Relaxed structures: In4GaPAs4

In In4GaPAs4, a fraction x of the P atoms was replaced by N. Every composition used one cell of 20 atoms with 2 of these sites, and the atoms and the lattice relaxed.

In4GaNAs4 (Imm2), relaxed in PBEsol (VASP):
{"group": "Imm2", "cell": {"a": 4.066, "b": 4.122, "c": 28.669}, "sites": [["As", "2b", 0, 0.5, 0.192], ["As", "2b", 0, 0.5, 0.4152], ["As", "2b", 0, 0.5, 0.5804], ["As", "2b", 0, 0.5, 0.8037], ["Ga", "2a", 0, 0, 0.5342], ["In", "2a", 0, 0, 0.1368], ["In", "2a", 0, 0, 0.3605], ["In", "2a", 0, 0, 0.7486], ["In", "2a", 0, 0, 0.9718], ["N", "2b", 0, 0.5, 0.0067]]}
